Computed properties of TaNb3Si2C6 (P3m1)

TaNb3Si2C6 was modelled from ZrNb3Si2C6 (P3m1; itself made from SiC by substitution) by replacing Zr by Ta.

We optimised the atoms and lattice with plane-wave r2SCAN in VASP, keeping the symmetry. For comparison we relaxed it with PBE (VASP) and the machine-learned potential PET-OMAD-S.

Computing times, on virtual CPUs of a shared server
Method | k-points | One run
r2SCAN (VASP) | 12×12×2 | not given
r2SCAN (GPAW) | 12×12×2 | 2.5 min on 8 CPUs
PBE (VASP) | 12×12×2 | not given
SCAN (VASP) | 12×12×2 | not given
PET-OMAD-S | n/a | under 1 s on 1 CPU
One run is the wall time to compute the 12-atom cell from scratch, at fixed geometry with those k-points, plus any analysis of its bands, orbitals and charges, which differs between methods.

The density of states is a broadened average over interpolated bands, and can be 20% or more from the value at the Fermi level itself. The formation energy's elemental references include diamond-cubic C.

Trigonal, P3m1 (No. 156), with a = 3.278 Å, c = 16.640 Å
C 1a (0, 0, 0.1424), 1a (0, 0, 0.6156), 1c (2/3, 1/3, 0.2907), 1b (1/3, 2/3, 0.7899), 1b (1/3, 2/3, 0.4400), 1c (2/3, 1/3, 0.9666)
Si 1c (2/3, 1/3, 0.1752), 1b (1/3, 2/3, 0.3255)
Ta 1a (0, 0, 0.4933)
Nb 1b (1/3, 2/3, 0.6649), 1c (2/3, 1/3, 0.8388), 1a (0, 0, 0.0110)

Formation energy (eV/atom): r2SCAN gives −0.090, PBE gives 0.002, PET-OMAD-S gives 0.045
Volume per atom (Å³): r2SCAN gives 12.91, PBE gives 13.00, PET-OMAD-S gives 12.78
Bulk modulus (GPa): PET-OMAD-S gives 202
Density of states within 0.4 eV of E_F (states/eV per atom): r2SCAN gives 0.34, PBE gives 0.38

It has no band gap in r2SCAN, and the states at the Fermi level are mainly Nb d and Ta d.

At 0 K, PET-OMAD-S finds no imaginary vibration in a supercell of 48 atoms.